Relaxed structures from a DFT study of interstitial Ru in Si2ON2 (Cmc21)

They can include metastable forms and reference structures, such as a clean host or a free molecule. Learned potentials proposed many of the starting structures, and made any amorphous part.

A periodic cell (N32O16RuSi32, charge +2), relaxed in r2SCAN:
81
Lattice="8.8846 -5.5009 0 -8.8846 -5.5009 0 0 -5.5009 -9.712" pbc="T T T"
O -0.091 -15.285 -9.474
O -4.377 -12.483 -9.455
O 0.002 -9.759 -9.464
O 4.474 -12.649 -9.43
Ru 0.339 -13.059 -9.15
N -1.708 -11.831 -9.042
N 6.958 -11.759 -8.982
N -6.908 -11.586 -8.952
N 1.919 -11.586 -8.971
N -2.519 -9.033 -8.997
N 6.301 -9 -8.986
N 2.531 -8.84 -8.961
N 2.231 -14.236 -8.935
Si -1.572 -11.886 -7.288
Si -2.893 -9.13 -7.325
Si 5.988 -9.134 -7.292
Si -6.063 -9.003 -7.265
Si 2.868 -8.982 -7.275
Si -1.573 -6.381 -7.299
Si 1.567 -6.258 -7.275
O 0.077 -12.272 -7.174
Si 1.67 -11.726 -7.229
O -4.499 -9.414 -7.198
O 0.01 -6.652 -7.07
O 4.413 -9.391 -7.006
N -2.467 -13.126 -6.552
N -1.957 -10.385 -6.566
N 6.915 -10.376 -6.551
N -2.496 -7.636 -6.556
N 2.578 -12.97 -6.518
N -6.999 -10.227 -6.531
N 1.903 -10.213 -6.524
N 2.523 -7.474 -6.531
Si -1.584 -10.219 -4.872
Si -2.849 -7.465 -4.877
Si 6.016 -7.465 -4.868
Si 2.881 -7.343 -4.855
Si -1.58 -4.711 -4.877
Si 1.56 -10.091 -4.834
Si -5.973 -7.345 -4.827
Si 1.546 -4.59 -4.848
O -0.027 -9.833 -4.629
O -4.398 -7.065 -4.586
O 4.463 -7.063 -4.625
O -0.03 -4.303 -4.605
N -1.898 -11.747 -4.133
N 1.976 -11.599 -4.099
N -2.545 -8.999 -4.141
N 6.334 -8.996 -4.132
N -6.404 -8.85 -4.103
N 2.476 -8.845 -4.096
N -1.871 -6.251 -4.137
N 1.951 -6.1 -4.105
Si -2.895 -9.134 -2.467
Si -1.553 -6.388 -2.461
Si 7.328 -6.382 -2.453
Si -2.879 -3.632 -2.454
Si 2.876 -9.024 -2.439
Si -7.302 -6.276 -2.433
Si 1.579 -6.259 -2.444
Si 2.869 -3.511 -2.438
O 0.024 -12.142 -2.174
O -4.467 -9.411 -2.18
O 4.426 -9.407 -2.161
O 0.031 -6.713 -2.117
N -1.99 -10.384 -1.702
N 1.906 -10.238 -1.678
N -2.478 -7.633 -1.709
N 6.413 -7.633 -1.696
N -6.338 -7.488 -1.673
N 2.541 -7.485 -1.689
N -1.939 -4.88 -1.706
N 1.906 -4.738 -1.688
Si -1.528 -4.7 -0.053
Si -2.862 -7.482 -0.049
Si 2.921 -7.327 -0.043
Si 7.212 -4.747 -0.032
Si -7.369 -4.644 -0.027
Si 1.57 -4.522 -0.028
Si -2.839 -2.003 -0.028
Si 2.926 -1.823 -0.005

A periodic cell (N32O16RuSi32, charge +2, atomic moments summing to 1.9 μB), relaxed in r2SCAN:
81
Lattice="8.8846 -5.5009 0 -8.8846 -5.5009 0 0 -5.5009 -9.712" pbc="T T T"
O -0.073 -15.287 -9.506
O -4.385 -12.503 -9.459
O 0.007 -9.779 -9.469
O 4.47 -12.657 -9.423
Ru 0.334 -13.194 -9.117
N -2.558 -14.492 -8.98
N 2.229 -14.265 -8.954
N -1.724 -11.828 -9.013
N 6.958 -11.749 -8.98
N -6.913 -11.615 -8.962
N 1.896 -11.63 -8.973
N -2.511 -9.022 -8.99
N 2.539 -8.867 -8.968
Si -1.581 -11.85 -7.258
Si -2.91 -9.109 -7.322
Si 6.005 -9.119 -7.287
Si -6.075 -9.007 -7.269
Si 2.888 -8.99 -7.282
Si -1.573 -6.372 -7.295
Si 1.566 -6.275 -7.28
Si 1.635 -11.719 -7.221
O -4.514 -9.402 -7.215
O 0.009 -6.664 -7.074
O 0.04 -12.108 -7.025
O 4.433 -9.392 -7.018
N -2.512 -7.614 -6.556
N -2.47 -13.113 -6.544
N 2.546 -12.981 -6.529
N -2.01 -10.358 -6.548
N 6.937 -10.36 -6.55
N -7.01 -10.236 -6.544
N 1.938 -10.211 -6.528
N 2.536 -7.479 -6.542
Si -1.591 -10.202 -4.872
Si 6.017 -7.455 -4.863
Si -2.856 -7.448 -4.873
Si 2.884 -7.351 -4.862
Si -1.574 -4.7 -4.871
Si 1.547 -4.6 -4.854
Si 1.558 -10.096 -4.848
Si -5.983 -7.352 -4.84
O -0.027 -9.825 -4.645
O -4.41 -7.061 -4.595
O 4.461 -7.064 -4.617
O -0.023 -4.299 -4.601
N -1.906 -11.73 -4.129
N 1.963 -11.61 -4.113
N -2.536 -8.975 -4.133
N 6.346 -8.984 -4.126
N -6.396 -8.863 -4.114
N 2.48 -8.855 -4.106
N -1.876 -6.236 -4.129
N 1.947 -6.112 -4.115
Si -2.889 -9.116 -2.464
Si 2.888 -9.03 -2.454
Si -1.547 -6.375 -2.453
Si 7.324 -6.374 -2.454
Si 1.59 -6.267 -2.451
Si -7.304 -6.289 -2.449
Si -2.874 -3.627 -2.45
Si 2.875 -3.521 -2.447
O 0.02 -12.136 -2.173
O -4.459 -9.397 -2.179
O 4.434 -9.418 -2.166
O 0.037 -6.674 -2.111
N -1.992 -10.375 -1.704
N 1.923 -10.254 -1.697
N -2.467 -7.622 -1.697
N 6.408 -7.623 -1.694
N -6.346 -7.502 -1.683
N 2.565 -7.491 -1.709
N -1.942 -4.874 -1.693
N 1.929 -4.752 -1.688
Si 2.922 -7.338 -0.057
Si -7.346 -4.686 -0.054
Si -2.858 -7.473 -0.038
Si -1.53 -4.702 -0.04
Si 7.206 -4.745 -0.039
Si 1.573 -4.551 -0.03
Si -2.838 -1.997 -0.027
Si 2.925 -1.853 -0.017

A periodic cell (N32O16RuSi32, charge +4), relaxed in r2SCAN:
81
Lattice="8.8846 -5.5009 0 -8.8846 -5.5009 0 0 -5.5009 -9.712" pbc="T T T"
O 0 -9.829 -9.466
O -4.414 -12.665 -9.407
O 4.418 -12.661 -9.405
O 0.002 -15.337 -9.294
N -6.897 -11.698 -8.978
N -1.913 -11.699 -8.966
N 1.917 -11.697 -8.966
N 6.903 -11.699 -8.979
N -2.485 -8.954 -8.958
N 2.482 -8.951 -8.958
N -2.448 -14.426 -8.926
N 2.453 -14.425 -8.928
Si -1.56 -11.895 -7.299
Si 1.56 -11.894 -7.299
Si -2.773 -9.142 -7.29
Si 2.774 -9.142 -7.289
Si -5.872 -9.015 -7.307
Si 5.874 -9.018 -7.306
Si -1.659 -6.348 -7.336
Si 1.663 -6.348 -7.336
Ru 0.002 -15.012 -7.163
O 0 -12.562 -7.104
O 0.002 -6.114 -7.108
O -4.364 -9.457 -7.009
O 4.365 -9.463 -7.016
N -6.961 -10.243 -6.575
N 6.965 -10.243 -6.574
N -2.562 -13.07 -6.525
N 2.56 -13.069 -6.525
N -1.817 -10.368 -6.539
N 1.817 -10.367 -6.538
N -2.383 -7.613 -6.515
N 2.388 -7.612 -6.516
O 0.002 -4.176 -5.014
Si -1.547 -10.212 -4.833
Si 1.547 -10.211 -4.833
Si -5.947 -7.4 -4.838
Si -2.805 -7.448 -4.837
Si 2.808 -7.449 -4.837
Si 5.95 -7.402 -4.838
Si -1.63 -4.643 -4.81
Si 1.635 -4.642 -4.81
O -4.371 -7.075 -4.651
O 4.374 -7.08 -4.646
O 0 -9.888 -4.519
N -1.966 -11.711 -4.093
N 1.968 -11.71 -4.092
N -2.482 -8.959 -4.11
N 2.481 -8.958 -4.109
N -6.334 -8.93 -4.094
N 6.34 -8.931 -4.093
N -1.861 -6.176 -4.122
N 1.866 -6.175 -4.122
Si -2.851 -9.101 -2.437
Si 2.853 -9.1 -2.437
Si -7.319 -6.374 -2.425
Si 7.32 -6.375 -2.425
Si -1.557 -6.338 -2.415
Si 1.56 -6.337 -2.415
Si -2.915 -3.602 -2.405
Si 2.917 -3.601 -2.405
O 0.001 -12.231 -2.181
O -4.408 -9.459 -2.158
O 4.41 -9.46 -2.162
O 0.002 -6.669 -2.149
N -1.884 -10.328 -1.679
N 1.886 -10.327 -1.679
N -6.342 -7.581 -1.676
N -2.502 -7.581 -1.692
N 2.506 -7.578 -1.692
N 6.344 -7.583 -1.676
N -1.944 -4.826 -1.685
N 1.944 -4.824 -1.686
Si -2.849 -7.406 -0.028
Si 2.854 -7.405 -0.027
Si -7.281 -4.699 -0.022
Si -1.554 -4.678 -0.018
Si 1.554 -4.676 -0.018
Si 7.285 -4.7 -0.022
Si -2.906 -1.967 -0.014
Si 2.909 -1.966 -0.015

A periodic cell (N32O16RuSi32), relaxed in r2SCAN:
81
Lattice="8.8846 -5.5009 0 -8.8846 -5.5009 0 0 -5.5009 -9.712" pbc="T T T"
Si -7.287 -10.18 -9.68
Si -1.572 -10.167 -9.709
Si 1.577 -10.167 -9.708
Si 7.289 -10.18 -9.68
Si -2.868 -7.415 -9.708
Si 2.871 -7.414 -9.708
O -4.441 -12.581 -9.468
O 4.444 -12.585 -9.468
O 0.002 -9.87 -9.497
O 0.001 -15.342 -9.28
N -2.536 -14.428 -8.965
N 2.536 -14.427 -8.964
N -6.94 -11.69 -8.981
N -1.94 -11.681 -8.956
N 1.945 -11.681 -8.955
N 6.942 -11.689 -8.982
N -2.487 -8.925 -8.961
N 2.491 -8.925 -8.96
O 0.001 -7.455 -7.456
Si -1.337 -6.441 -7.354
Si 1.338 -6.441 -7.353
Si -1.568 -11.831 -7.284
Si 1.572 -11.832 -7.284
Si -5.933 -9.055 -7.298
Si 5.935 -9.054 -7.298
Si -2.797 -9.044 -7.275
Si 2.799 -9.044 -7.274
O 0.002 -12.214 -7.045
O -4.372 -9.351 -7.02
O 4.374 -9.348 -7.015
Ru 0.001 -4.526 -7.021
N -2.519 -13.056 -6.531
N 2.522 -13.056 -6.529
N -6.813 -10.319 -6.541
N -1.904 -10.317 -6.529
N 1.907 -10.318 -6.528
N 6.814 -10.319 -6.542
N -2.437 -7.542 -6.518
N 2.437 -7.541 -6.518
Si -1.564 -10.169 -4.852
Si 1.567 -10.169 -4.851
Si -5.998 -7.403 -4.854
Si -2.847 -7.42 -4.874
Si 2.849 -7.419 -4.874
Si 6.001 -7.403 -4.856
Si -1.666 -4.681 -4.869
Si 1.667 -4.681 -4.868
O 0.002 -4.365 -4.899
O 0.001 -9.867 -4.564
O -4.422 -7.106 -4.606
O 4.425 -7.106 -4.607
N -1.964 -11.67 -4.091
N 1.967 -11.669 -4.09
N -6.398 -8.912 -4.083
N -2.477 -8.921 -4.099
N 2.479 -8.92 -4.098
N 6.401 -8.912 -4.084
N -1.941 -6.17 -4.088
N 1.944 -6.169 -4.087
Si -2.843 -9.068 -2.427
Si 2.845 -9.068 -2.426
Si -7.313 -6.325 -2.419
Si -1.577 -6.311 -2.414
Si 1.579 -6.311 -2.414
Si 7.316 -6.325 -2.42
Si -2.89 -3.565 -2.415
Si 2.892 -3.565 -2.414
O 0.001 -12.188 -2.204
O -4.418 -9.409 -2.193
O 4.421 -9.409 -2.194
O 0.001 -6.618 -2.18
N -1.888 -10.293 -1.664
N 1.891 -10.294 -1.664
N -6.362 -7.555 -1.677
N -2.493 -7.556 -1.671
N 2.495 -7.556 -1.671
N 6.364 -7.554 -1.678
N -1.961 -4.806 -1.668
N 1.964 -4.806 -1.667
Si -2.876 -7.409 -0.003
Si 2.878 -7.41 -0.002

A periodic cell (N32O16RuSi32, charge -2), relaxed in r2SCAN:
81
Lattice="8.8846 -5.5009 0 -8.8846 -5.5009 0 0 -5.5009 -9.712" pbc="T T T"
O -0.016 -15.254 -9.527
O -4.488 -12.584 -9.51
O 4.46 -12.589 -9.512
O -0.013 -9.911 -9.515
N -2.55 -14.42 -8.983
N 2.517 -14.42 -8.982
N -6.992 -11.659 -8.988
N -1.989 -11.676 -8.973
N 1.961 -11.675 -8.971
N 6.962 -11.659 -8.99
N -2.47 -8.909 -8.979
N 2.444 -8.909 -8.978
O -0.015 -7.399 -7.472
Si -1.597 -11.829 -7.309
Si 1.567 -11.829 -7.307
Si -5.969 -9.078 -7.301
Si 5.939 -9.079 -7.301
Si -2.807 -9.022 -7.298
Si 2.779 -9.023 -7.296
Si -1.35 -6.371 -7.306
Si 1.321 -6.371 -7.304
O -0.015 -12.193 -7.095
O -4.382 -9.334 -7.079
O 4.354 -9.338 -7.072
Ru -0.014 -4.483 -6.765
N -2.536 -13.054 -6.561
N 2.504 -13.054 -6.559
N -1.92 -10.309 -6.555
N 1.891 -10.309 -6.555
N -6.787 -10.343 -6.528
N 6.762 -10.342 -6.53
N -2.451 -7.533 -6.537
N 2.423 -7.533 -6.536
Si -1.588 -10.161 -4.876
Si 1.56 -10.161 -4.875
Si -6.031 -7.444 -4.877
Si -2.862 -7.382 -4.891
Si 2.834 -7.382 -4.89
Si 6.002 -7.444 -4.877
Si -1.351 -4.671 -4.843
Si 1.325 -4.671 -4.843
O -0.014 -9.859 -4.597
O -4.453 -7.115 -4.633
O 4.425 -7.112 -4.631
N -1.976 -11.671 -4.129
N 1.949 -11.67 -4.127
N -6.46 -8.928 -4.136
N -2.507 -8.917 -4.132
N 2.48 -8.917 -4.132
N 6.43 -8.928 -4.138
N -1.933 -6.181 -4.112
N 1.904 -6.182 -4.11
O -0.014 -4.397 -3.808
Si -2.896 -9.053 -2.465
Si 2.867 -9.054 -2.464
Si -7.318 -6.307 -2.455
Si -1.568 -6.312 -2.452
Si 1.539 -6.312 -2.45
Si 7.289 -6.307 -2.456
Si -2.85 -3.569 -2.48
Si 2.821 -3.568 -2.479
O -0.015 -12.091 -2.222
O -4.474 -9.364 -2.246
O 4.445 -9.364 -2.244
O -0.015 -6.683 -2.115
N -1.984 -10.3 -1.699
N 1.954 -10.3 -1.698
N -6.427 -7.562 -1.696
N -2.519 -7.554 -1.696
N 2.49 -7.555 -1.695
N 6.398 -7.563 -1.698
N -1.999 -4.827 -1.675
N 1.971 -4.828 -1.674
Si -2.913 -7.411 -0.03
Si 2.884 -7.412 -0.029
Si -7.315 -4.655 -0.015
Si -1.596 -4.672 -0.025
Si 1.569 -4.672 -0.024
Si 7.284 -4.655 -0.017
Si -2.836 -1.895 -0.016
Si 2.808 -1.894 -0.014

A periodic cell (N32O16RuSi32, charge -4), relaxed in r2SCAN:
81
Lattice="8.8846 -5.5009 0 -8.8846 -5.5009 0 0 -5.5009 -9.712" pbc="T T T"
Si 7.519 -10.115 -9.572
O -4.451 -12.619 -9.512
O 4.454 -12.61 -9.519
Si -7.532 -10.117 -9.544
O 0.002 -9.914 -9.52
N -6.962 -11.696 -9
N -1.971 -11.681 -8.956
N 1.971 -11.686 -8.954
N 6.97 -11.692 -9.004
N -2.473 -8.923 -8.971
N 2.477 -8.929 -8.969
N -2.506 -14.419 -8.945
N 2.516 -14.423 -8.943
O 0.004 -7.461 -7.46
Si -1.304 -6.378 -7.358
Si 1.317 -6.381 -7.355
Si -1.588 -11.83 -7.29
Si 1.588 -11.834 -7.289
Si -5.982 -9.094 -7.277
Si 5.989 -9.091 -7.279
Si -2.804 -9.018 -7.286
Si 2.81 -9.025 -7.284
O -0.001 -12.159 -7.073
O -4.38 -9.321 -7.057
O 4.388 -9.33 -7.059
Ru 0.009 -4.526 -6.887
N -2.51 -13.054 -6.533
N 2.506 -13.06 -6.53
N -6.759 -10.369 -6.484
N 6.775 -10.36 -6.486
N -1.93 -10.314 -6.536
N 1.935 -10.321 -6.534
N -2.426 -7.535 -6.532
N 2.433 -7.543 -6.529
Si -1.581 -10.168 -4.855
Si 1.587 -10.172 -4.852
Si -2.833 -7.388 -4.882
Si 2.836 -7.393 -4.878
Si 6.026 -7.45 -4.851
Si -6.026 -7.454 -4.849
Si -1.281 -4.658 -4.843
Si 1.283 -4.663 -4.841
O 0.003 -9.877 -4.619
O -4.437 -7.139 -4.63
O 4.438 -7.133 -4.626
N -1.969 -11.67 -4.1
N 1.971 -11.674 -4.096
N -6.474 -8.934 -4.124
N -2.48 -8.921 -4.105
N 2.487 -8.926 -4.101
N 6.474 -8.93 -4.126
N -1.912 -6.184 -4.104
N 1.91 -6.191 -4.103
O -0.001 -4.478 -3.702
Si -2.822 -3.58 -2.478
Si 2.821 -3.583 -2.476
Si -2.867 -9.094 -2.418
Si 2.865 -9.101 -2.411
Si -7.288 -6.281 -2.399
Si -1.547 -6.326 -2.446
Si 1.548 -6.33 -2.443
Si 7.289 -6.28 -2.404
O -4.472 -9.344 -2.275
O 4.473 -9.344 -2.269
O -0.001 -12.065 -2.217
O -0.001 -6.691 -2.088
N -6.432 -7.598 -1.687
N -2.494 -7.569 -1.684
N 2.492 -7.574 -1.682
N 6.432 -7.594 -1.69
N 2 -4.853 -1.657
N -1.997 -4.849 -1.659
N -2.067 -10.355 -1.617
N 2.065 -10.359 -1.612
O -0.001 -9.428 -0.54
Si -2.871 -7.444 -0.015
Si 2.873 -7.448 -0.014
Si -1.589 -4.68 -0.014
Si 1.592 -4.684 -0.012
Si -2.838 -1.898 -0.024
Si 2.84 -1.903 -0.022

A periodic cell (N32O16RuSi32, charge -3, atomic moments summing to 0.5 μB), relaxed in r2SCAN:
81
Lattice="8.8846 -5.5009 0 -8.8846 -5.5009 0 0 -5.5009 -9.712" pbc="T T T"
O 0.001 -15.217 -9.664
O -4.474 -12.604 -9.51
O 4.476 -12.605 -9.511
O 0.002 -9.935 -9.515
N -2.52 -14.429 -8.972
N 2.522 -14.428 -8.971
N -6.989 -11.669 -9
N -1.985 -11.682 -8.959
N 1.988 -11.682 -8.959
N 6.991 -11.669 -9
N -2.454 -8.915 -8.97
N 2.457 -8.915 -8.97
O 0.001 -7.497 -7.504
Si -1.586 -11.835 -7.297
Si 1.589 -11.835 -7.297
Si -5.97 -9.102 -7.284
Si 5.972 -9.101 -7.284
Si -2.793 -9.019 -7.287
Si 2.795 -9.018 -7.287
Si -1.28 -6.379 -7.318
Si 1.28 -6.379 -7.317
O 0.001 -12.157 -7.107
O -4.37 -9.328 -7.082
O 4.372 -9.325 -7.078
Ru 0.001 -4.528 -6.668
N -2.519 -13.061 -6.553
N 2.523 -13.06 -6.553
N -6.755 -10.374 -6.516
N 6.756 -10.375 -6.518
N -1.921 -10.317 -6.544
N 1.923 -10.317 -6.544
N -2.419 -7.537 -6.534
N 2.42 -7.536 -6.535
Si -1.577 -10.162 -4.87
Si 1.581 -10.162 -4.87
Si -6.02 -7.455 -4.871
Si 6.023 -7.455 -4.871
Si -2.838 -7.37 -4.894
Si 2.841 -7.369 -4.895
Si -1.294 -4.645 -4.796
Si 1.297 -4.644 -4.795
O 0.002 -9.868 -4.599
O -4.439 -7.129 -4.636
O 4.442 -7.126 -4.638
N -1.966 -11.672 -4.123
N 1.97 -11.672 -4.123
N -6.451 -8.924 -4.108
N -2.489 -8.913 -4.127
N 2.494 -8.913 -4.127
N 6.453 -8.925 -4.109
N -1.93 -6.175 -4.094
N 1.932 -6.176 -4.094
O 0.001 -4.516 -3.641
Si 2.883 -9.05 -2.46
Si -2.881 -9.05 -2.46
Si -7.297 -6.307 -2.451
Si 7.299 -6.307 -2.45
Si -2.831 -3.573 -2.463
Si 2.833 -3.573 -2.462
Si -1.537 -6.311 -2.446
Si 1.54 -6.311 -2.446
O 0.001 -12.07 -2.225
O -4.46 -9.351 -2.235
O 4.462 -9.352 -2.235
O 0.001 -6.727 -2.071
N -1.999 -10.313 -1.696
N 2.001 -10.313 -1.696
N -6.423 -7.571 -1.687
N -2.498 -7.558 -1.686
N 2.5 -7.558 -1.686
N 6.425 -7.571 -1.688
N -1.996 -4.838 -1.654
N 1.998 -4.839 -1.654
Si -2.894 -7.425 -0.02
Si 2.896 -7.425 -0.021
Si -7.308 -4.66 -0.017
Si -1.585 -4.683 -0.01
Si 1.589 -4.682 -0.01
Si 7.31 -4.661 -0.017
Si -2.815 -1.9 -0.009
Si 2.818 -1.899 -0.008

A periodic cell (N32O16RuSi32, charge -1, atomic moments summing to 0.9 μB), relaxed in r2SCAN:
81
Lattice="8.8846 -5.5009 0 -8.8846 -5.5009 0 0 -5.5009 -9.712" pbc="T T T"
O -0.007 -15.269 -9.531
O -4.47 -12.587 -9.495
O 4.456 -12.587 -9.5
O -0.007 -9.875 -9.505
N -2.523 -14.423 -8.991
N 2.509 -14.423 -8.99
N -6.984 -11.666 -8.998
N -1.974 -11.677 -8.976
N 1.96 -11.676 -8.974
N 6.969 -11.667 -8.998
N -2.485 -8.916 -8.977
N 2.469 -8.915 -8.976
Si -1.594 -11.818 -7.312
Si 1.579 -11.818 -7.311
Si -5.997 -9.088 -7.311
Si -2.86 -9.056 -7.306
Si 2.845 -9.055 -7.305
Si 5.982 -9.087 -7.312
Si -1.524 -6.339 -7.312
Si 1.509 -6.34 -7.312
O -0.008 -12.154 -7.088
O -4.429 -9.413 -7.069
O 4.414 -9.411 -7.07
O -0.008 -6.957 -7.143
N -2.506 -13.073 -6.558
N 2.488 -13.074 -6.557
N -6.918 -10.339 -6.561
N -1.938 -10.306 -6.555
N 1.924 -10.306 -6.554
N 6.904 -10.336 -6.56
N -2.528 -7.543 -6.564
N 2.514 -7.541 -6.561
Ru -0.007 -3.949 -6.598
Si -1.582 -10.156 -4.878
Si 1.57 -10.155 -4.877
Si -6.026 -7.437 -4.872
Si -2.862 -7.371 -4.886
Si 2.848 -7.37 -4.883
Si 6.011 -7.436 -4.872
Si -1.304 -4.592 -4.774
Si 1.286 -4.591 -4.773
O -0.006 -9.849 -4.627
O -4.451 -7.098 -4.635
O 4.437 -7.091 -4.632
N -1.96 -11.668 -4.133
N 1.949 -11.668 -4.132
N -6.434 -8.921 -4.121
N -2.5 -8.906 -4.139
N 2.487 -8.906 -4.138
N 6.415 -8.922 -4.122
N -1.903 -6.164 -4.142
N 1.886 -6.163 -4.143
O -0.009 -4.466 -3.669
Si -2.882 -9.051 -2.47
Si 2.867 -9.05 -2.469
Si -7.314 -6.314 -2.461
Si -1.549 -6.308 -2.466
Si 1.532 -6.308 -2.466
Si 7.302 -6.314 -2.461
Si -2.862 -3.573 -2.464
Si 2.846 -3.574 -2.464
O -0.006 -12.113 -2.217
O -4.455 -9.374 -2.233
O 4.439 -9.369 -2.229
O -0.008 -6.708 -2.102
N -1.967 -10.303 -1.71
N 1.953 -10.304 -1.71
N -6.41 -7.562 -1.697
N 6.399 -7.563 -1.698
N -2.513 -7.549 -1.709
N 2.494 -7.549 -1.708
N -1.998 -4.831 -1.675
N 1.981 -4.831 -1.674
Si -2.895 -7.408 -0.041
Si 2.88 -7.408 -0.04
Si -7.315 -4.651 -0.04
Si -1.588 -4.672 -0.028
Si 1.573 -4.672 -0.027
Si 7.301 -4.652 -0.041
Si -2.851 -1.908 -0.027
Si 2.836 -1.907 -0.026

A periodic cell (N32O16RuSi32, charge +1, atomic moments summing to 0.9 μB), relaxed in r2SCAN:
81
Lattice="8.8846 -5.5009 0 -8.8846 -5.5009 0 0 -5.5009 -9.712" pbc="T T T"
O -4.372 -12.496 -9.471
O 0.012 -9.754 -9.477
O -0.077 -15.351 -9.435
O 4.458 -12.639 -9.449
Ru 0.424 -13.196 -9.172
N -2.572 -14.494 -8.981
N 2.32 -14.302 -8.959
N -1.719 -11.808 -8.999
N 6.94 -11.754 -8.976
N -6.908 -11.613 -8.97
N 1.934 -11.586 -8.965
N -2.52 -9.018 -8.985
N 2.544 -8.855 -8.976
Si -1.556 -11.858 -7.251
Si 1.584 -11.761 -7.25
Si -2.906 -9.113 -7.313
Si 5.996 -9.115 -7.29
Si -6.064 -9.011 -7.278
Si 2.875 -9.012 -7.288
Si -1.575 -6.37 -7.298
Si 1.57 -6.275 -7.294
O -4.5 -9.405 -7.163
O 0.008 -6.657 -7.075
O 4.426 -9.397 -7.014
O 0.016 -12.089 -6.864
N 6.926 -10.359 -6.551
N -2.505 -7.614 -6.551
N -2.485 -13.11 -6.547
N 2.543 -12.99 -6.533
N -2.01 -10.358 -6.543
N -6.995 -10.247 -6.546
N 1.926 -10.234 -6.541
N 2.524 -7.493 -6.549
Si -1.59 -10.2 -4.873
Si 1.554 -10.107 -4.866
Si 6.016 -7.453 -4.867
Si -5.997 -7.356 -4.853
Si -2.865 -7.45 -4.873
Si 2.879 -7.361 -4.872
Si -1.58 -4.699 -4.877
Si 1.553 -4.607 -4.864
O -0.028 -9.826 -4.637
O -4.421 -7.076 -4.598
O 4.457 -7.079 -4.623
O -0.023 -4.321 -4.611
N -1.922 -11.723 -4.122
N 1.965 -11.61 -4.109
N -2.529 -8.97 -4.124
N 6.355 -8.977 -4.122
N -6.407 -8.862 -4.114
N 2.474 -8.863 -4.114
N -1.91 -6.223 -4.131
N 1.967 -6.109 -4.125
Si -2.881 -9.111 -2.453
Si 2.875 -9.028 -2.455
Si -1.55 -6.367 -2.461
Si 1.593 -6.264 -2.461
Si 7.319 -6.371 -2.449
Si -7.307 -6.28 -2.446
Si -2.877 -3.626 -2.447
Si 2.871 -3.516 -2.449
O 0.016 -12.145 -2.183
O -4.457 -9.39 -2.188
O 4.427 -9.424 -2.183
O 0.034 -6.668 -2.206
N -1.981 -10.371 -1.691
N 1.901 -10.245 -1.695
N -2.459 -7.615 -1.693
N 6.403 -7.622 -1.691
N -6.342 -7.494 -1.687
N 2.568 -7.484 -1.721
N -1.942 -4.87 -1.687
N 1.924 -4.747 -1.695
Si 2.893 -7.339 -0.05
Si -2.834 -7.462 -0.025
Si -7.353 -4.654 -0.038
Si -1.526 -4.7 -0.028
Si 7.221 -4.742 -0.019
Si 1.581 -4.551 -0.029
Si -2.859 -1.994 -0.024
Si 2.933 -1.841 -0.018

A periodic cell (N32O16RuSi32, charge +3, atomic moments summing to 0.9 μB), relaxed in r2SCAN:
81
Lattice="8.8846 -5.5009 0 -8.8846 -5.5009 0 0 -5.5009 -9.712" pbc="T T T"
O 0.001 -9.849 -9.467
O -4.436 -12.614 -9.429
O 4.44 -12.613 -9.428
O 0.002 -15.314 -9.274
N -2.518 -14.438 -8.954
N 2.521 -14.437 -8.954
N -6.929 -11.697 -8.976
N -1.922 -11.705 -8.969
N 1.925 -11.704 -8.969
N 6.933 -11.697 -8.977
N -2.477 -8.948 -8.962
N 2.479 -8.947 -8.962
Si -1.561 -11.899 -7.304
Si 1.563 -11.899 -7.304
Si -2.765 -9.136 -7.292
Si 2.766 -9.136 -7.292
Si -5.86 -9.023 -7.317
Si 5.863 -9.024 -7.317
Si -1.663 -6.334 -7.325
Si 1.666 -6.333 -7.325
O 0.001 -12.534 -7.09
O 0.002 -6.143 -7.052
Ru 0.001 -4.058 -7.104
O -4.345 -9.445 -7
O 4.347 -9.446 -7.003
N -6.904 -10.254 -6.571
N 6.907 -10.254 -6.571
N -2.57 -13.069 -6.535
N 2.571 -13.069 -6.534
N -1.812 -10.367 -6.543
N 1.814 -10.367 -6.543
N -2.381 -7.614 -6.516
N 2.384 -7.614 -6.516
O 0.002 -4.232 -4.989
Si -1.548 -10.214 -4.838
Si 1.55 -10.214 -4.838
Si -2.811 -7.454 -4.841
Si 2.813 -7.455 -4.841
Si -5.954 -7.407 -4.848
Si 5.957 -7.408 -4.848
Si -1.649 -4.655 -4.825
Si 1.652 -4.654 -4.824
O -4.377 -7.089 -4.645
O 4.38 -7.091 -4.644
O 0.001 -9.896 -4.518
N -1.972 -11.708 -4.095
N 1.974 -11.708 -4.095
N -2.478 -8.961 -4.109
N 2.48 -8.961 -4.109
N -6.346 -8.929 -4.091
N 6.35 -8.929 -4.091
N -1.878 -6.18 -4.118
N 1.881 -6.18 -4.118
Si -2.849 -9.101 -2.434
Si 2.851 -9.101 -2.434
Si -7.318 -6.365 -2.428
Si 7.32 -6.366 -2.428
Si -1.563 -6.338 -2.415
Si 1.565 -6.338 -2.415
Si -2.907 -3.596 -2.406
Si 2.91 -3.596 -2.405
O 0.001 -12.23 -2.197
O -4.412 -9.452 -2.17
O 4.414 -9.453 -2.171
O 0.001 -6.666 -2.158
N -1.879 -10.324 -1.676
N 1.881 -10.324 -1.676
N -6.353 -7.579 -1.677
N -2.507 -7.578 -1.693
N 2.51 -7.577 -1.693
N 6.355 -7.58 -1.677
N -1.945 -4.826 -1.684
N 1.947 -4.826 -1.684
Si -2.873 -7.412 -0.026
Si 2.876 -7.411 -0.027
Si -7.279 -4.678 -0.009
Si -1.558 -4.686 -0.015
Si 1.56 -4.686 -0.015
Si 7.282 -4.678 -0.01
Si -2.889 -1.954 -0.013
Si 2.891 -1.954 -0.013
